Relaxed structures: LaOBr

In LaOBr, every La atom was replaced by Lu or Bi. Each began in the structure of LaOBr, and the atoms and the lattice relaxed within its symmetry.

LaOBr (P4/nmm), relaxed in r2SCAN (VASP):
{"group": "P4/nmm", "origin": 2, "cell": {"a": 4.138, "c": 7.641}, "sites": [["Br", "2c", 0.25, 0.25, 0.3573], ["La", "2c", 0.25, 0.25, 0.8428], ["O", "2a", 0.25, 0.75, 0]]}

LuOBr (P4/nmm), relaxed in r2SCAN (VASP):
{"group": "P4/nmm", "origin": 2, "cell": {"a": 3.765, "c": 8.57}, "sites": [["Br", "2c", 0.25, 0.25, 0.3222], ["Lu", "2c", 0.25, 0.25, 0.8699], ["O", "2a", 0.25, 0.75, 0]]}

LuOBr (P4/nmm), relaxed in PBEsol (VASP):
{"group": "P4/nmm", "origin": 2, "cell": {"a": 3.734, "c": 8.471}, "sites": [["Br", "2c", 0.25, 0.25, 0.3238], ["Lu", "2c", 0.25, 0.25, 0.8686], ["O", "2a", 0.25, 0.75, 0]]}

BiOBr (P4/nmm), unstable to distortion according to a learned potential, relaxed in r2SCAN (VASP):
{"group": "P4/nmm", "origin": 2, "cell": {"a": 3.93, "c": 8.483}, "sites": [["Bi", "2c", 0.25, 0.25, 0.8525], ["Br", "2c", 0.25, 0.25, 0.3332], ["O", "2a", 0.25, 0.75, 0]]}

BiOBr (P4/nmm), unstable to distortion according to a learned potential, relaxed in PBEsol (VASP):
{"group": "P4/nmm", "origin": 2, "cell": {"a": 3.908, "c": 8.244}, "sites": [["Bi", "2c", 0.25, 0.25, 0.8477], ["Br", "2c", 0.25, 0.25, 0.3392], ["O", "2a", 0.25, 0.75, 0]]}

LuOBr (P4/nmm), held on the lattice of LaOBr, relaxed in r2SCAN (VASP):
{"group": "P4/nmm", "origin": 2, "cell": {"a": 4.138, "c": 7.64}, "sites": [["Br", "2c", 0.25, 0.25, 0.3295], ["Lu", "2c", 0.25, 0.25, 0.8803], ["O", "2a", 0.25, 0.75, 0]]}

LuOBr (P4/nmm), held on the lattice of LaOBr, relaxed in PBEsol (VASP):
{"group": "P4/nmm", "origin": 2, "cell": {"a": 4.11, "c": 7.348}, "sites": [["Br", "2c", 0.25, 0.25, 0.3396], ["Lu", "2c", 0.25, 0.25, 0.8745], ["O", "2a", 0.25, 0.75, 0]]}
